Relaxed structures: FeAl6

The amount of Sn in FeAl6 was varied, by putting it in place of one Fe atom in cells of 42 and 28 atoms. In each cell the atoms and the lattice relaxed.

Sn substituting for Fe in FeAl6 (Cmcm), 16.7% Sn, relaxed in r2SCAN:
{"group": "Amm2", "cell": {"a": 8.755, "b": 7.494, "c": 19.595}, "sites": [["Al", "4c", 0.148, 0, 0.2137], ["Al", "4c", 0.1527, 0, 0.5456], ["Al", "4c", 0.1583, 0, 0.884], ["Al", "4c", 0.3463, 0, 0.7806], ["Al", "4c", 0.3479, 0, 0.449], ["Al", "4c", 0.353, 0, 0.1172], ["Al", "4d", 0, 0.1769, 0.0901], ["Al", "4d", 0, 0.1837, 0.4297], ["Al", "4d", 0, 0.1961, 0.7866], ["Al", "4e", 0.5, 0.1795, 0.902], ["Al", "4e", 0.5, 0.1805, 0.2385], ["Al", "4e", 0.5, 0.1813, 0.5651], ["Al", "8f", 0.2498, 0.1772, 0.9992], ["Al", "8f", 0.258, 0.175, 0.3328], ["Al", "8f", 0.2684, 0.1871, 0.6624], ["Fe", "2a", 0, 0, 0.321], ["Fe", "2a", 0, 0, 0.985], ["Fe", "2b", 0.5, 0, 0.0122], ["Fe", "2b", 0.5, 0, 0.3478], ["Fe", "2b", 0.5, 0, 0.6763], ["Sn", "2a", 0, 0, 0.6759]]}

Sn substituting for Fe in FeAl6 (Cmcm), 16.7% Sn, relaxed in PBEsol:
{"group": "Amm2", "cell": {"a": 8.759, "b": 7.503, "c": 19.688}, "sites": [["Al", "4c", 0.1481, 0, 0.2137], ["Al", "4c", 0.1526, 0, 0.5459], ["Al", "4c", 0.1582, 0, 0.8838], ["Al", "4c", 0.3456, 0, 0.7802], ["Al", "4c", 0.3475, 0, 0.4491], ["Al", "4c", 0.3526, 0, 0.117], ["Al", "4d", 0, 0.1767, 0.0902], ["Al", "4d", 0, 0.1831, 0.4293], ["Al", "4d", 0, 0.1964, 0.7864], ["Al", "4e", 0.5, 0.1792, 0.9024], ["Al", "4e", 0.5, 0.18, 0.2388], ["Al", "4e", 0.5, 0.1811, 0.5654], ["Al", "8f", 0.2496, 0.1771, 0.999], ["Al", "8f", 0.2584, 0.1749, 0.3327], ["Al", "8f", 0.2686, 0.1871, 0.6624], ["Fe", "2a", 0, 0, 0.3211], ["Fe", "2a", 0, 0, 0.9846], ["Fe", "2b", 0.5, 0, 0.0123], ["Fe", "2b", 0.5, 0, 0.3481], ["Fe", "2b", 0.5, 0, 0.6764], ["Sn", "2a", 0, 0, 0.6765]]}

Sn substituting for Fe in FeAl6 (Cmcm), 16.7% Sn, relaxed in r2SCAN+rVV10:
{"group": "Amm2", "cell": {"a": 8.739, "b": 7.485, "c": 19.571}, "sites": [["Al", "4c", 0.1482, 0, 0.2137], ["Al", "4c", 0.153, 0, 0.5456], ["Al", "4c", 0.1585, 0, 0.8841], ["Al", "4c", 0.3459, 0, 0.7805], ["Al", "4c", 0.3477, 0, 0.4489], ["Al", "4c", 0.3529, 0, 0.1171], ["Al", "4d", 0, 0.1768, 0.0904], ["Al", "4d", 0, 0.1836, 0.4298], ["Al", "4d", 0, 0.1958, 0.7865], ["Al", "4e", 0.5, 0.1795, 0.9019], ["Al", "4e", 0.5, 0.1804, 0.2384], ["Al", "4e", 0.5, 0.1812, 0.565], ["Al", "8f", 0.2497, 0.1773, 0.9993], ["Al", "8f", 0.2579, 0.1749, 0.3328], ["Al", "8f", 0.2683, 0.1872, 0.6624], ["Fe", "2a", 0, 0, 0.3211], ["Fe", "2a", 0, 0, 0.9852], ["Fe", "2b", 0.5, 0, 0.0122], ["Fe", "2b", 0.5, 0, 0.3477], ["Fe", "2b", 0.5, 0, 0.6762], ["Sn", "2a", 0, 0, 0.6757]]}

Sn substituting for Fe in FeAl6 (Cmcm), 16.7% Sn, relaxed in HSE06:
{"group": "Amm2", "cell": {"a": 8.755, "b": 7.492, "c": 19.709}, "sites": [["Al", "4c", 0.1476, 0, 0.2136], ["Al", "4c", 0.1524, 0, 0.5456], ["Al", "4c", 0.1567, 0, 0.8835], ["Al", "4c", 0.3462, 0, 0.7803], ["Al", "4c", 0.3478, 0, 0.4488], ["Al", "4c", 0.3532, 0, 0.1174], ["Al", "4d", 0, 0.1767, 0.0887], ["Al", "4d", 0, 0.1836, 0.4285], ["Al", "4d", 0, 0.1991, 0.7861], ["Al", "4e", 0.5, 0.1792, 0.9032], ["Al", "4e", 0.5, 0.1802, 0.2395], ["Al", "4e", 0.5, 0.1819, 0.566], ["Al", "8f", 0.2496, 0.1767, 0.9987], ["Al", "8f", 0.2591, 0.1748, 0.3326], ["Al", "8f", 0.2689, 0.1866, 0.6628], ["Fe", "2a", 0, 0, 0.3201], ["Fe", "2a", 0, 0, 0.9839], ["Fe", "2b", 0.5, 0, 0.0137], ["Fe", "2b", 0.5, 0, 0.3491], ["Fe", "2b", 0.5, 0, 0.6772], ["Sn", "2a", 0, 0, 0.6773]]}

Sn substituting for Fe in FeAl6 (Cmcm), 25% Sn, relaxed in r2SCAN:
{"group": "Imm2", "cell": {"a": 7.593, "b": 17.608, "c": 6.565}, "sites": [["Al", "4c", 0.1739, 0, 0.2757], ["Al", "4c", 0.203, 0.5, 0.3648], ["Al", "4d", 0, 0.0762, 0.6397], ["Al", "4d", 0, 0.1908, 0.3586], ["Al", "4d", 0, 0.3415, 0.3187], ["Al", "4d", 0, 0.4223, 0.6441], ["Al", "8e", 0.1731, 0.1301, 0.0141], ["Al", "8e", 0.1813, 0.2433, 0.7068], ["Al", "8e", 0.1923, 0.3666, 0.9625], ["Fe", "2a", 0, 0, 0.9593], ["Fe", "4d", 0, 0.2538, 0.0323], ["Sn", "2b", 0, 0.5, 0.0392]]}

Sn substituting for Fe in FeAl6 (Cmcm), 25% Sn, relaxed in PBEsol:
{"group": "Imm2", "cell": {"a": 7.618, "b": 17.578, "c": 6.596}, "sites": [["Al", "4c", 0.1729, 0, 0.7223], ["Al", "4c", 0.2052, 0.5, 0.6371], ["Al", "4d", 0, 0.0765, 0.3584], ["Al", "4d", 0, 0.1922, 0.6404], ["Al", "4d", 0, 0.3439, 0.6861], ["Al", "4d", 0, 0.4222, 0.3568], ["Al", "8e", 0.1725, 0.1305, 0.9843], ["Al", "8e", 0.1809, 0.2423, 0.2918], ["Al", "8e", 0.1933, 0.3667, 0.0402], ["Fe", "2a", 0, 0, 0.0381], ["Fe", "4d", 0, 0.2546, 0.9676], ["Sn", "2b", 0, 0.5, 0.9593]]}

Sn substituting for Fe in FeAl6 (Cmcm), 25% Sn, relaxed in r2SCAN+rVV10:
{"group": "Imm2", "cell": {"a": 7.584, "b": 17.588, "c": 6.55}, "sites": [["Al", "4c", 0.1741, 0, 0.7243], ["Al", "4c", 0.2026, 0.5, 0.6353], ["Al", "4d", 0, 0.076, 0.3607], ["Al", "4d", 0, 0.1902, 0.6418], ["Al", "4d", 0, 0.3407, 0.6797], ["Al", "4d", 0, 0.4223, 0.3553], ["Al", "8e", 0.1731, 0.13, 0.9869], ["Al", "8e", 0.1811, 0.2439, 0.2941], ["Al", "8e", 0.1923, 0.3667, 0.0359], ["Fe", "2a", 0, 0, 0.0409], ["Fe", "4d", 0, 0.2535, 0.968], ["Sn", "2b", 0, 0.5, 0.9613]]}

Sn substituting for Fe in FeAl6 (Cmcm), 25% Sn, relaxed in HSE06:
{"group": "Imm2", "cell": {"a": 7.622, "b": 17.614, "c": 6.582}, "sites": [["Al", "4c", 0.1724, 0, 0.7239], ["Al", "4c", 0.2093, 0.5, 0.637], ["Al", "4d", 0, 0.0759, 0.3598], ["Al", "4d", 0, 0.1922, 0.6412], ["Al", "4d", 0, 0.3428, 0.6856], ["Al", "4d", 0, 0.4229, 0.3587], ["Al", "8e", 0.1721, 0.1308, 0.9841], ["Al", "8e", 0.1809, 0.242, 0.291], ["Al", "8e", 0.1924, 0.3665, 0.0407], ["Fe", "2a", 0, 0, 0.0391], ["Fe", "4d", 0, 0.2547, 0.9653], ["Sn", "2b", 0, 0.5, 0.9547]]}
